Relaxed structures: Co2NiSi6

In Co2NiSi6, every Ni atom was replaced by Zr, Pd or Pt. Each began in the structure of Co2NiSi6, and the atoms and the lattice relaxed within its symmetry.

Co2PtSi6 (Immm), held on the lattice of Co2NiSi6, relaxed in PBEsol (VASP):
{"group": "Immm", "cell": {"a": 3.76, "b": 5.334, "c": 11.297}, "sites": [["Co", "4i", 0, 0, 0.3316], ["Pt", "2a", 0, 0, 0], ["Si", "4h", 0, 0.2247, 0.5], ["Si", "8l", 0, 0.2632, 0.1754]]}
